Computed properties of NbV3Si3Ge (Pm)

NbV3Si3Ge was built from NbTi3Si3Ge (Pm; itself made from TiSi by substitution) by replacing Ti by V.

The geometry is from PBEsol (Quantum ESPRESSO, 50 Ry cutoff) under symmetry constraints. Single-point runs followed with r2SCAN (VASP). Values from the machine-learned potential PET-OMat-S follow a separate relaxation.

Computing times, on virtual CPUs of a shared server
Method | k-points | One run
PBEsol (Quantum ESPRESSO) | 9×11×5 | 3.4 min on 8 CPUs
r2SCAN (VASP) | 9×11×5 | not given
PET-OMat-S | n/a | under 1 s on 1 CPU
One run is the wall time to compute the 8-atom cell from scratch, at fixed geometry with those k-points, plus any analysis of its bands, orbitals and charges, which differs between methods.

The cell's proportions changed by 25% as it relaxed. The density of states is a broadened average over interpolated bands, and can be 20% or more from the value at the Fermi level itself.

Monoclinic, Pm (No. 6), with a = 4.653 Å, b = 3.043 Å, c = 7.834 Å, β = 90.1°
Si 1a (0.365, 0, 0.739), 1b (0.882, 1/2, 0.253), 1b (0.897, 1/2, 0.747)
V 1a (0.011, 0, 0.500), 1b (0.528, 1/2, 0.506), 1a (0.018, 0, 0.000)
Ge 1a (0.374, 0, 0.261)
Nb 1b (0.519, 1/2, 0.995)

Formation energy (eV/atom): PBEsol gives −0.350, PET-OMat-S gives −0.273
Volume per atom (Å³): PBEsol gives 13.86, PET-OMat-S gives 14.36
Bulk modulus (GPa): PET-OMat-S gives 158
Density of states at E_F (states/eV per atom): PBEsol gives 0.56, r2SCAN gives 0.50

It has no band gap in PBEsol, and the states at the Fermi level are mainly V d.

At 0 K, PET-OMat-S finds no imaginary vibration in a supercell of 64 atoms.